Relaxed structures: Sr2MgH6

In Sr2MgH6, every Mg atom was replaced by Cu, Zn or Cd. Each began in the structure of Sr2MgH6, and the atoms and the lattice relaxed within its symmetry.

Sr2MgH6 (P-3m1), relaxed in PBEsol (VASP):
{"group": "P-3m1", "cell": {"a": 5.412, "c": 4.148}, "sites": [["H", "6i", 0.1788, 0.3576, 0.2375], ["Mg", "1a", 0, 0, 0], ["Sr", "2d", "1/3", "2/3", 0.7374]]}

Sr2MgH6 (P-3m1), relaxed in M06-SX (VASP):
{"group": "P-3m1", "cell": {"a": 5.501, "c": 4.245}, "sites": [["H", "6i", 0.175, 0.3501, 0.2361], ["Mg", "1a", 0, 0, 0], ["Sr", "2d", "1/3", "2/3", 0.7365]]}

Sr2MgH6 (P-3m1), relaxed in LDA (SIESTA):
{"group": "P-3m1", "cell": {"a": 5.361, "c": 4.118}, "sites": [["H", "6i", 0.1794, 0.3587, 0.2397], ["Mg", "1a", 0, 0, 0], ["Sr", "2d", "1/3", "2/3", 0.7372]]}

Sr2CuH6 (P-3m1), unstable to distortion according to a learned potential, relaxed in r2SCAN (VASP):
{"group": "P-3m1", "cell": {"a": 5.172, "c": 4.314}, "sites": [["Cu", "1a", 0, 0, 0], ["H", "6i", 0.162, 0.324, 0.2226], ["Sr", "2d", "1/3", "2/3", 0.7421]]}

Sr2CuH6 (P-3m1), unstable to distortion according to a learned potential, relaxed in mBEEF (VASP):
{"group": "P-3m1", "cell": {"a": 5.224, "c": 4.412}, "sites": [["Cu", "1a", 0, 0, 0], ["H", "6i", 0.1615, 0.3231, 0.2195], ["Sr", "2d", "1/3", "2/3", 0.7469]]}

Sr2ZnH6 (P-3m1), relaxed in r2SCAN (VASP):
{"group": "P-3m1", "cell": {"a": 5.277, "c": 4.262}, "sites": [["H", "6i", 0.1691, 0.3381, 0.2314], ["Sr", "2d", "1/3", "2/3", 0.7429], ["Zn", "1a", 0, 0, 0]]}

Sr2ZnH6 (P-3m1), relaxed in mBEEF (VASP):
{"group": "P-3m1", "cell": {"a": 5.36, "c": 4.339}, "sites": [["H", "6i", 0.1689, 0.3378, 0.229], ["Sr", "2d", "1/3", "2/3", 0.7473], ["Zn", "1a", 0, 0, 0]]}

Sr2ZnH6 (P-3m1), relaxed in M06-SX (VASP):
{"group": "P-3m1", "cell": {"a": 5.33, "c": 4.29}, "sites": [["H", "6i", 0.1702, 0.3404, 0.2345], ["Sr", "2d", "1/3", "2/3", 0.7438], ["Zn", "1a", 0, 0, 0]]}

Sr2CdH6 (P-3m1), unstable to distortion according to a learned potential, relaxed in r2SCAN (VASP):
{"group": "P-3m1", "cell": {"a": 5.54, "c": 4.259}, "sites": [["Cd", "1a", 0, 0, 0], ["H", "6i", 0.1798, 0.3596, 0.2432], ["Sr", "2d", "1/3", "2/3", 0.7398]]}

Sr2CdH6 (P-3m1), unstable to distortion according to a learned potential, relaxed in mBEEF (VASP):
{"group": "P-3m1", "cell": {"a": 5.62, "c": 4.324}, "sites": [["Cd", "1a", 0, 0, 0], ["H", "6i", 0.1787, 0.3574, 0.2404], ["Sr", "2d", "1/3", "2/3", 0.7422]]}

Sr2CdH6 (P-3m1), unstable to distortion according to a learned potential, relaxed in M06-SX (VASP):
{"group": "P-3m1", "cell": {"a": 5.591, "c": 4.296}, "sites": [["Cd", "1a", 0, 0, 0], ["H", "6i", 0.18, 0.36, 0.2451], ["Sr", "2d", "1/3", "2/3", 0.7416]]}

Sr2CdH6 (P-3m1), unstable to distortion according to a learned potential, relaxed in LDA (SIESTA):
{"group": "P-3m1", "cell": {"a": 5.393, "c": 4.2}, "sites": [["Cd", "1a", 0, 0, 0], ["H", "6i", 0.181, 0.362, 0.2471], ["Sr", "2d", "1/3", "2/3", 0.7407]]}

Sr2CdH6 (P-3m1), held on the lattice of Sr2MgH6, relaxed in PBEsol (VASP):
{"group": "P-3m1", "cell": {"a": 5.412, "c": 4.148}, "sites": [["Cd", "1a", 0, 0, 0], ["H", "6i", 0.1815, 0.3629, 0.2471], ["Sr", "2d", "1/3", "2/3", 0.7412]]}

Sr2CdH6 (P-3m1), held on the lattice of Sr2MgH6, relaxed in r2SCAN (VASP):
{"group": "P-3m1", "cell": {"a": 5.469, "c": 4.19}, "sites": [["Cd", "1a", 0, 0, 0], ["H", "6i", 0.1805, 0.361, 0.2454], ["Sr", "2d", "1/3", "2/3", 0.7392]]}

Sr2CdH6 (P-3m1), held on the lattice of Sr2MgH6, relaxed in mBEEF (VASP):
{"group": "P-3m1", "cell": {"a": 5.547, "c": 4.262}, "sites": [["Cd", "1a", 0, 0, 0], ["H", "6i", 0.1794, 0.3587, 0.2425], ["Sr", "2d", "1/3", "2/3", 0.7408]]}

Sr2CdH6 (P-3m1), held on the lattice of Sr2MgH6, relaxed in M06-SX (VASP):
{"group": "P-3m1", "cell": {"a": 5.501, "c": 4.247}, "sites": [["Cd", "1a", 0, 0, 0], ["H", "6i", 0.1807, 0.3614, 0.247], ["Sr", "2d", "1/3", "2/3", 0.7408]]}
